Relaxed structures: SrAgP

Films of SrAgP with (11-20) faces were cut to different thicknesses. Each has the bulk's composition, and bare surfaces. The in-plane lattice was held at the bulk's, and all atoms relaxed.

SrAgP (P63/mmc), relaxed in HSE06:
{"group": "P6_3/mmc", "cell": {"a": 4.417, "c": 8.315}, "sites": [["Ag", "2c", "1/3", "2/3", 0.25], ["P", "2d", "1/3", "2/3", 0.75], ["Sr", "2a", 0, 0, 0]]}

The (11-20) surface of SrAgP (P63/mmc), 4.4 Å film, relaxed in HSE06:
12
Lattice="8.315 0 0 0 7.6502 0 0 0 15.1761" pbc="T T F"
Ag 6.236 0.894 6.362
Ag 2.079 6.756 6.362
P 2.079 1.557 6.731
Sr 0 3.825 6.67
Sr 4.157 3.825 6.67
P 6.236 6.094 6.731
P 6.236 2.268 8.445
P 2.079 5.382 8.445
Sr 0 0 8.506
Sr 4.157 0 8.506
Ag 2.079 2.931 8.814
Ag 6.236 4.719 8.814

The (11-20) surface of SrAgP (P63/mmc), 4.4 Å film, relaxed in PBEsol:
12
Lattice="8.2281 0 0 0 7.5386 0 0 0 15.1761" pbc="T T F"
Ag 6.171 0.936 6.455
Ag 2.057 6.602 6.455
Sr 0 3.769 6.642
Sr 4.114 3.769 6.642
P 2.057 1.485 6.684
P 6.171 6.054 6.684
Sr 0 0 8.534
Sr 4.114 0 8.534
P 6.171 2.284 8.493
P 2.057 5.254 8.493
Ag 2.057 2.833 8.721
Ag 6.171 4.706 8.721

The (11-20) surface of SrAgP (P63/mmc), 4.4 Å film, relaxed in r2SCAN:
12
Lattice="8.3162 0 0 0 7.6338 0 0 0 15.1761" pbc="T T F"
Ag 6.237 0.93 6.429
Ag 2.079 6.704 6.429
P 2.079 1.521 6.688
Sr 0 3.817 6.651
Sr 4.158 3.817 6.651
P 6.237 6.113 6.688
Sr 0 0 8.525
Sr 4.158 0 8.525
P 6.237 2.296 8.489
P 2.079 5.338 8.489
Ag 2.079 2.887 8.748
Ag 6.237 4.747 8.748

The (11-20) surface of SrAgP (P63/mmc), 6.5 Å film, relaxed in HSE06:
18
Lattice="8.315 0 0 0 7.6502 0 0 0 17.3522" pbc="T T F"
P 2.079 1.595 6.354
P 6.236 6.056 6.354
Ag 6.236 0.841 6.615
Sr 0 3.825 6.591
Sr 4.157 3.825 6.591
Ag 2.079 6.81 6.615
Sr 0 0 8.676
Sr 4.157 0 8.676
Ag 2.079 2.468 8.676
P 6.236 2.509 8.676
P 2.079 5.141 8.676
Ag 6.236 5.182 8.676
Ag 6.236 0.841 10.737
Ag 2.079 6.81 10.737
Sr 0 3.825 10.761
Sr 4.157 3.825 10.761
P 2.079 1.595 10.999
P 6.236 6.056 10.999

The (11-20) surface of SrAgP (P63/mmc), 6.5 Å film, relaxed in PBEsol:
18
Lattice="8.2281 0 0 0 7.5386 0 0 0 17.3522" pbc="T T F"
P 2.057 1.515 6.393
P 6.171 6.024 6.393
Sr 0 3.769 6.589
Sr 4.114 3.769 6.589
Ag 6.171 0.893 6.696
Ag 2.057 6.645 6.696
Sr 0 0 8.676
Sr 4.114 0 8.676
Ag 2.057 2.44 8.676
P 6.171 2.54 8.676
P 2.057 4.999 8.676
Ag 6.171 5.098 8.676
Ag 6.171 0.893 10.656
Ag 2.057 6.645 10.656
Sr 0 3.769 10.763
Sr 4.114 3.769 10.763
P 2.057 1.515 10.959
P 6.171 6.024 10.959

The (11-20) surface of SrAgP (P63/mmc), 6.5 Å film, relaxed in r2SCAN:
18
Lattice="8.3162 0 0 0 7.6338 0 0 0 17.3522" pbc="T T F"
P 2.079 1.558 6.365
P 6.237 6.076 6.365
Sr 0 3.817 6.579
Sr 4.158 3.817 6.579
Ag 6.237 0.871 6.663
Ag 2.079 6.763 6.663
Sr 0 0 8.676
Sr 4.158 0 8.676
Ag 2.079 2.461 8.676
P 6.237 2.543 8.676
P 2.079 5.091 8.676
Ag 6.237 5.173 8.676
Ag 6.237 0.871 10.69
Ag 2.079 6.763 10.69
Sr 0 3.817 10.774
Sr 4.158 3.817 10.774
P 2.079 1.558 10.988
P 6.237 6.076 10.988

The (11-20) surface of SrAgP (P63/mmc), 8.7 Å film, relaxed in HSE06:
24
Lattice="8.315 0 0 0 7.6502 0 0 0 19.5283" pbc="T T F"
Ag 6.236 0.888 6.528
P 2.079 1.557 6.499
P 6.236 6.093 6.499
Ag 2.079 6.762 6.528
Sr 0 3.825 6.59
Sr 4.157 3.825 6.59
P 6.236 2.517 8.507
P 2.079 5.133 8.507
Sr 0 0 8.623
Sr 4.157 0 8.623
Ag 2.079 2.535 8.8
Ag 6.236 5.115 8.8
Ag 6.236 1.29 10.728
Ag 2.079 6.36 10.728
Sr 0 3.825 10.905
Sr 4.157 3.825 10.905
P 2.079 1.308 11.022
P 6.236 6.342 11.022
Sr 0 0 12.938
Sr 4.157 0 12.938
P 6.236 2.268 13.029
Ag 2.079 2.937 13
Ag 6.236 4.713 13
P 2.079 5.383 13.029

The (11-20) surface of SrAgP (P63/mmc), 8.7 Å film, relaxed in PBEsol:
24
Lattice="8.2281 0 0 0 7.5386 0 0 0 19.5283" pbc="T T F"
P 2.057 1.497 6.525
P 6.171 6.041 6.525
Ag 6.171 0.914 6.644
Sr 0 3.769 6.601
Sr 4.114 3.769 6.601
Ag 2.057 6.625 6.644
P 6.171 2.518 8.558
P 2.057 5.021 8.558
Sr 0 0 8.677
Sr 4.114 0 8.677
Ag 2.057 2.486 8.787
Ag 6.171 5.053 8.787
Ag 6.171 1.284 10.741
Ag 2.057 6.255 10.741
Sr 0 3.769 10.852
Sr 4.114 3.769 10.852
P 2.057 1.251 10.97
P 6.171 6.287 10.97
Sr 0 0 12.927
Sr 4.114 0 12.927
Ag 2.057 2.856 12.885
Ag 6.171 4.683 12.885
P 6.171 2.272 13.004
P 2.057 5.267 13.004

The (11-20) surface of SrAgP (P63/mmc), 8.7 Å film, relaxed in r2SCAN:
24
Lattice="8.3162 0 0 0 7.6338 0 0 0 19.5283" pbc="T T F"
P 2.079 1.532 6.492
P 6.237 6.102 6.492
Ag 6.237 0.904 6.593
Sr 0 3.817 6.576
Sr 4.158 3.817 6.576
Ag 2.079 6.729 6.593
P 6.237 2.535 8.532
P 2.079 5.099 8.532
Sr 0 0 8.65
Sr 4.158 0 8.65
Ag 2.079 2.517 8.784
Ag 6.237 5.117 8.784
Ag 6.237 1.3 10.745
Ag 2.079 6.334 10.745
Sr 0 3.817 10.878
Sr 4.158 3.817 10.878
P 2.079 1.282 10.996
P 6.237 6.351 10.996
Ag 2.079 2.913 12.935
Ag 6.237 4.721 12.935
Sr 0 0 12.952
Sr 4.158 0 12.952
P 6.237 2.285 13.036
P 2.079 5.348 13.036
